Relaxed structures: ZnS

In ZnS, one Zn atom in 24 (site 1 of 8) was replaced by Ca, Sc or Zr. All runs used one cell of 48 atoms, in which the atoms and the lattice relaxed.

ZnS (P3m1), relaxed in r2SCAN+D3(BJ)-ATM:
{"group": "P3m1", "cell": {"a": 3.794, "c": 24.847}, "sites": [["S", "1a", 0, 0, 0.4061], ["S", "1a", 0, 0, 0.6562], ["S", "1a", 0, 0, 0.9065], ["S", "1b", "1/3", "2/3", 0.0313], ["S", "1b", "1/3", "2/3", 0.2813], ["S", "1c", "2/3", "1/3", 0.1562], ["S", "1c", "2/3", "1/3", 0.531], ["S", "1c", "2/3", "1/3", 0.7814], ["Zn", "1a", 0, 0, 0.0001], ["Zn", "1a", 0, 0, 0.4997], ["Zn", "1a", 0, 0, 0.7499], ["Zn", "1b", "1/3", "2/3", 0.1249], ["Zn", "1b", "1/3", "2/3", 0.3749], ["Zn", "1c", "2/3", "1/3", 0.2499], ["Zn", "1c", "2/3", "1/3", 0.6247], ["Zn", "1c", "2/3", "1/3", 0.8751]]}

Ca substituting for Zn (site 1 of 8) in ZnS (P3m1), 1 in 24, relaxed in r2SCAN:
{"group": "P31m", "cell": {"a": 6.637, "c": 25.132}, "sites": [["Ca", "1a", 0, 0, 0.0016], ["S", "1a", 0, 0, 0.1066], ["S", "1a", 0, 0, 0.3448], ["S", "1a", 0, 0, 0.5934], ["S", "2b", "1/3", "2/3", 0.0942], ["S", "2b", "1/3", "2/3", 0.3466], ["S", "2b", "1/3", "2/3", 0.593], ["S", "3c", 0, 0.3285, 0.8403], ["S", "3c", 0, 0.3328, 0.4698], ["S", "3c", 0, 0.3374, 0.2223], ["S", "3c", 0, 0.6317, 0.9635], ["S", "3c", 0, 0.6656, 0.7165], ["Zn", "1a", 0, 0, 0.251], ["Zn", "1a", 0, 0, 0.5006], ["Zn", "2b", "1/3", "2/3", 0.2539], ["Zn", "2b", "1/3", "2/3", 0.5001], ["Zn", "2b", "1/3", "2/3", 0.9996], ["Zn", "3c", 0, 0.3318, 0.7472], ["Zn", "3c", 0, 0.3318, 0.3767], ["Zn", "3c", 0, 0.3405, 0.1292], ["Zn", "3c", 0, 0.66, 0.8709], ["Zn", "3c", 0, 0.6663, 0.6236]]}

Ca substituting for Zn (site 1 of 8) in ZnS (P3m1), 1 in 24, relaxed in PBEsol:
{"group": "P31m", "cell": {"a": 6.595, "c": 24.978}, "sites": [["Ca", "1a", 0, 0, 0.9982], ["S", "1a", 0, 0, 0.4066], ["S", "1a", 0, 0, 0.6553], ["S", "1a", 0, 0, 0.8932], ["S", "2b", "1/3", "2/3", 0.407], ["S", "2b", "1/3", "2/3", 0.6534], ["S", "2b", "1/3", "2/3", 0.9058], ["S", "3c", 0, 0.3345, 0.2835], ["S", "3c", 0, 0.3681, 0.0366], ["S", "3c", 0, 0.6626, 0.7777], ["S", "3c", 0, 0.6672, 0.5303], ["S", "3c", 0, 0.6715, 0.1597], ["Zn", "1a", 0, 0, 0.4994], ["Zn", "1a", 0, 0, 0.7491], ["Zn", "2b", "1/3", "2/3", 0.0001], ["Zn", "2b", "1/3", "2/3", 0.4999], ["Zn", "2b", "1/3", "2/3", 0.7461], ["Zn", "3c", 0, 0.3338, 0.3764], ["Zn", "3c", 0, 0.3397, 0.129], ["Zn", "3c", 0, 0.6593, 0.8708], ["Zn", "3c", 0, 0.6683, 0.2528], ["Zn", "3c", 0, 0.6683, 0.6233]]}

Ca substituting for Zn (site 1 of 8) in ZnS (P3m1), 1 in 24, relaxed in r2SCAN+D3(BJ)-ATM:
{"group": "P31m", "cell": {"a": 6.612, "c": 25.042}, "sites": [["Ca", "1a", 0, 0, 0.0017], ["S", "1a", 0, 0, 0.1067], ["S", "1a", 0, 0, 0.3447], ["S", "1a", 0, 0, 0.5934], ["S", "2b", "1/3", "2/3", 0.0941], ["S", "2b", "1/3", "2/3", 0.3466], ["S", "2b", "1/3", "2/3", 0.593], ["S", "3c", 0, 0.3285, 0.8402], ["S", "3c", 0, 0.3328, 0.4698], ["S", "3c", 0, 0.3375, 0.2223], ["S", "3c", 0, 0.6318, 0.9634], ["S", "3c", 0, 0.6656, 0.7165], ["Zn", "1a", 0, 0, 0.251], ["Zn", "1a", 0, 0, 0.5006], ["Zn", "2b", "1/3", "2/3", 0.2539], ["Zn", "2b", "1/3", "2/3", 0.5001], ["Zn", "2b", "1/3", "2/3", 0.9998], ["Zn", "3c", 0, 0.3317, 0.3767], ["Zn", "3c", 0, 0.3318, 0.7472], ["Zn", "3c", 0, 0.3407, 0.1292], ["Zn", "3c", 0, 0.6602, 0.8709], ["Zn", "3c", 0, 0.6662, 0.6236]]}

Ca substituting for Zn (site 1 of 8) in ZnS (P3m1), 1 in 24, relaxed in HSE06:
{"group": "P31m", "cell": {"a": 6.684, "c": 25.27}, "sites": [["Ca", "1a", 0, 0, 0.0013], ["S", "1a", 0, 0, 0.1061], ["S", "1a", 0, 0, 0.3448], ["S", "1a", 0, 0, 0.5934], ["S", "2b", "1/3", "2/3", 0.0943], ["S", "2b", "1/3", "2/3", 0.3465], ["S", "2b", "1/3", "2/3", 0.5931], ["S", "3c", 0, 0.3285, 0.8405], ["S", "3c", 0, 0.3328, 0.4697], ["S", "3c", 0, 0.3371, 0.2222], ["S", "3c", 0, 0.6327, 0.9637], ["S", "3c", 0, 0.6657, 0.7167], ["Zn", "1a", 0, 0, 0.251], ["Zn", "1a", 0, 0, 0.5004], ["Zn", "2b", "1/3", "2/3", 0.2537], ["Zn", "2b", "1/3", "2/3", 0.5], ["Zn", "2b", "1/3", "2/3", 0.9996], ["Zn", "3c", 0, 0.3319, 0.7473], ["Zn", "3c", 0, 0.3319, 0.3766], ["Zn", "3c", 0, 0.34, 0.1291], ["Zn", "3c", 0, 0.6599, 0.871], ["Zn", "3c", 0, 0.6663, 0.6236]]}

Sc substituting for Zn (site 1 of 8) in ZnS (P3m1), 1 in 24, spin-polarized, relaxed in r2SCAN:
{"group": "P31m", "cell": {"a": 6.626, "c": 25.054}, "sites": [["S", "1a", 0, 0, 0.1014], ["S", "1a", 0, 0, 0.3444], ["S", "1a", 0, 0, 0.5937], ["S", "2b", "1/3", "2/3", 0.0935], ["S", "2b", "1/3", "2/3", 0.3455], ["S", "2b", "1/3", "2/3", 0.5935], ["S", "3c", 0, 0.3308, 0.8419], ["S", "3c", 0, 0.333, 0.4695], ["S", "3c", 0, 0.3356, 0.2207], ["S", "3c", 0, 0.6515, 0.9658], ["S", "3c", 0, 0.6662, 0.7175], ["Sc", "1a", 0, 0, 0.002], ["Zn", "1a", 0, 0, 0.2508], ["Zn", "1a", 0, 0, 0.5005], ["Zn", "2b", "1/3", "2/3", 0.2525], ["Zn", "2b", "1/3", "2/3", 0.5002], ["Zn", "2b", "1/3", "2/3", 0.9992], ["Zn", "3c", 0, 0.3325, 0.3762], ["Zn", "3c", 0, 0.3326, 0.7482], ["Zn", "3c", 0, 0.3403, 0.1276], ["Zn", "3c", 0, 0.6629, 0.8721], ["Zn", "3c", 0, 0.6664, 0.6241]]}

Sc substituting for Zn (site 1 of 8) in ZnS (P3m1), 1 in 24, spin-polarized, relaxed in PBEsol:
{"group": "P31m", "cell": {"a": 6.583, "c": 24.893}, "sites": [["S", "1a", 0, 0, 0.1015], ["S", "1a", 0, 0, 0.3443], ["S", "1a", 0, 0, 0.5937], ["S", "2b", "1/3", "2/3", 0.0934], ["S", "2b", "1/3", "2/3", 0.3454], ["S", "2b", "1/3", "2/3", 0.5935], ["S", "3c", 0, 0.331, 0.842], ["S", "3c", 0, 0.333, 0.4695], ["S", "3c", 0, 0.3356, 0.2206], ["S", "3c", 0, 0.6529, 0.9659], ["S", "3c", 0, 0.6661, 0.7176], ["Sc", "1a", 0, 0, 0.0024], ["Zn", "1a", 0, 0, 0.2507], ["Zn", "1a", 0, 0, 0.5005], ["Zn", "2b", "1/3", "2/3", 0.2523], ["Zn", "2b", "1/3", "2/3", 0.5002], ["Zn", "2b", "1/3", "2/3", 0.9992], ["Zn", "3c", 0, 0.3324, 0.3762], ["Zn", "3c", 0, 0.3326, 0.7483], ["Zn", "3c", 0, 0.3407, 0.1275], ["Zn", "3c", 0, 0.6633, 0.8723], ["Zn", "3c", 0, 0.6664, 0.6242]]}

Sc substituting for Zn (site 1 of 8) in ZnS (P3m1), 1 in 24, spin-polarized, relaxed in r2SCAN+D3(BJ)-ATM:
{"group": "P31m", "cell": {"a": 6.6, "c": 24.964}, "sites": [["S", "1a", 0, 0, 0.1016], ["S", "1a", 0, 0, 0.3444], ["S", "1a", 0, 0, 0.5937], ["S", "2b", "1/3", "2/3", 0.0935], ["S", "2b", "1/3", "2/3", 0.3455], ["S", "2b", "1/3", "2/3", 0.5935], ["S", "3c", 0, 0.3308, 0.8418], ["S", "3c", 0, 0.333, 0.4695], ["S", "3c", 0, 0.3357, 0.2207], ["S", "3c", 0, 0.6516, 0.9658], ["S", "3c", 0, 0.6661, 0.7175], ["Sc", "1a", 0, 0, 0.0021], ["Zn", "1a", 0, 0, 0.2508], ["Zn", "1a", 0, 0, 0.5005], ["Zn", "2b", "1/3", "2/3", 0.2525], ["Zn", "2b", "1/3", "2/3", 0.5002], ["Zn", "2b", "1/3", "2/3", 0.9992], ["Zn", "3c", 0, 0.3324, 0.3762], ["Zn", "3c", 0, 0.3326, 0.7482], ["Zn", "3c", 0, 0.3405, 0.1276], ["Zn", "3c", 0, 0.663, 0.8722], ["Zn", "3c", 0, 0.6664, 0.6242]]}

Sc substituting for Zn (site 1 of 8) in ZnS (P3m1), 1 in 24, spin-polarized, relaxed in HSE06:
{"group": "P31m", "cell": {"a": 6.672, "c": 25.184}, "sites": [["S", "1a", 0, 0, 0.4063], ["S", "1a", 0, 0, 0.6557], ["S", "1a", 0, 0, 0.8991], ["S", "2b", "1/3", "2/3", 0.4065], ["S", "2b", "1/3", "2/3", 0.6547], ["S", "2b", "1/3", "2/3", 0.9065], ["S", "3c", 0, 0.3338, 0.2822], ["S", "3c", 0, 0.3461, 0.0337], ["S", "3c", 0, 0.6646, 0.7795], ["S", "3c", 0, 0.6669, 0.5306], ["S", "3c", 0, 0.6689, 0.1578], ["Sc", "1a", 0, 0, 0.9982], ["Zn", "1a", 0, 0, 0.4997], ["Zn", "1a", 0, 0, 0.7493], ["Zn", "2b", "1/3", "2/3", 0.001], ["Zn", "2b", "1/3", "2/3", 0.4999], ["Zn", "2b", "1/3", "2/3", 0.7479], ["Zn", "3c", 0, 0.3335, 0.3758], ["Zn", "3c", 0, 0.3366, 0.1276], ["Zn", "3c", 0, 0.6595, 0.8727], ["Zn", "3c", 0, 0.6673, 0.2516], ["Zn", "3c", 0, 0.6675, 0.624]]}

Zr substituting for Zn (site 1 of 8) in ZnS (P3m1), 1 in 24, spin-polarized, relaxed in r2SCAN:
{"group": "P31m", "cell": {"a": 6.626, "c": 25.077}, "sites": [["S", "1a", 0, 0, 0.4064], ["S", "1a", 0, 0, 0.6553], ["S", "1a", 0, 0, 0.8989], ["S", "2b", "1/3", "2/3", 0.4067], ["S", "2b", "1/3", "2/3", 0.6542], ["S", "2b", "1/3", "2/3", 0.9057], ["S", "3c", 0, 0.3342, 0.2828], ["S", "3c", 0, 0.357, 0.0348], ["S", "3c", 0, 0.6643, 0.7787], ["S", "3c", 0, 0.667, 0.5304], ["S", "3c", 0, 0.6709, 0.1587], ["Zn", "1a", 0, 0, 0.4995], ["Zn", "1a", 0, 0, 0.7489], ["Zn", "2b", "1/3", "2/3", 0.4998], ["Zn", "2b", "1/3", "2/3", 0.7473], ["Zn", "2b", "1/3", "2/3", 0.9994], ["Zn", "3c", 0, 0.3336, 0.376], ["Zn", "3c", 0, 0.3395, 0.1281], ["Zn", "3c", 0, 0.6624, 0.872], ["Zn", "3c", 0, 0.6676, 0.6237], ["Zn", "3c", 0, 0.6679, 0.252], ["Zr", "1a", 0, 0, 0.0002]]}

Zr substituting for Zn (site 1 of 8) in ZnS (P3m1), 1 in 24, spin-polarized, relaxed in PBEsol:
{"group": "P31m", "cell": {"a": 6.583, "c": 24.932}, "sites": [["S", "1a", 0, 0, 0.4064], ["S", "1a", 0, 0, 0.6552], ["S", "1a", 0, 0, 0.9007], ["S", "2b", "1/3", "2/3", 0.4066], ["S", "2b", "1/3", "2/3", 0.6544], ["S", "2b", "1/3", "2/3", 0.9054], ["S", "3c", 0, 0.3341, 0.2827], ["S", "3c", 0, 0.3543, 0.0346], ["S", "3c", 0, 0.6649, 0.7789], ["S", "3c", 0, 0.667, 0.5304], ["S", "3c", 0, 0.6704, 0.1585], ["Zn", "1a", 0, 0, 0.4995], ["Zn", "1a", 0, 0, 0.7487], ["Zn", "2b", "1/3", "2/3", 0.4998], ["Zn", "2b", "1/3", "2/3", 0.7474], ["Zn", "2b", "1/3", "2/3", 0.9985], ["Zn", "3c", 0, 0.3336, 0.376], ["Zn", "3c", 0, 0.3386, 0.1283], ["Zn", "3c", 0, 0.6629, 0.872], ["Zn", "3c", 0, 0.6674, 0.6237], ["Zn", "3c", 0, 0.6677, 0.2521], ["Zr", "1a", 0, 0, 0.001]]}

Zr substituting for Zn (site 1 of 8) in ZnS (P3m1), 1 in 24, spin-polarized, relaxed in r2SCAN+D3(BJ)-ATM:
{"group": "P31m", "cell": {"a": 6.601, "c": 24.986}, "sites": [["S", "1a", 0, 0, 0.4064], ["S", "1a", 0, 0, 0.6553], ["S", "1a", 0, 0, 0.8989], ["S", "2b", "1/3", "2/3", 0.4067], ["S", "2b", "1/3", "2/3", 0.6542], ["S", "2b", "1/3", "2/3", 0.9057], ["S", "3c", 0, 0.3342, 0.2828], ["S", "3c", 0, 0.3575, 0.0349], ["S", "3c", 0, 0.6642, 0.7787], ["S", "3c", 0, 0.667, 0.5304], ["S", "3c", 0, 0.6711, 0.1587], ["Zn", "1a", 0, 0, 0.4995], ["Zn", "1a", 0, 0, 0.749], ["Zn", "2b", "1/3", "2/3", 0.4998], ["Zn", "2b", "1/3", "2/3", 0.7473], ["Zn", "2b", "1/3", "2/3", 0.9993], ["Zn", "3c", 0, 0.3337, 0.376], ["Zn", "3c", 0, 0.3396, 0.1281], ["Zn", "3c", 0, 0.6624, 0.872], ["Zn", "3c", 0, 0.6676, 0.6237], ["Zn", "3c", 0, 0.6679, 0.252], ["Zr", "1a", 0, 0, 0.0003]]}

Zr substituting for Zn (site 1 of 8) in ZnS (P3m1), 1 in 24, spin-polarized, relaxed in HSE06:
{"group": "P31m", "cell": {"a": 6.671, "c": 25.211}, "sites": [["S", "1a", 0, 0, 0.4064], ["S", "1a", 0, 0, 0.6553], ["S", "1a", 0, 0, 0.8991], ["S", "2b", "1/3", "2/3", 0.4067], ["S", "2b", "1/3", "2/3", 0.6543], ["S", "2b", "1/3", "2/3", 0.9057], ["S", "3c", 0, 0.3341, 0.2827], ["S", "3c", 0, 0.356, 0.0346], ["S", "3c", 0, 0.6644, 0.7788], ["S", "3c", 0, 0.667, 0.5305], ["S", "3c", 0, 0.6708, 0.1585], ["Zn", "1a", 0, 0, 0.4997], ["Zn", "1a", 0, 0, 0.7491], ["Zn", "2b", "1/3", "2/3", 0.4999], ["Zn", "2b", "1/3", "2/3", 0.7475], ["Zn", "2b", "1/3", "2/3", 0.9997], ["Zn", "3c", 0, 0.3336, 0.3759], ["Zn", "3c", 0, 0.3394, 0.1279], ["Zn", "3c", 0, 0.6628, 0.8722], ["Zn", "3c", 0, 0.6675, 0.6239], ["Zn", "3c", 0, 0.6678, 0.2518], ["Zr", "1a", 0, 0, 0.0001]]}
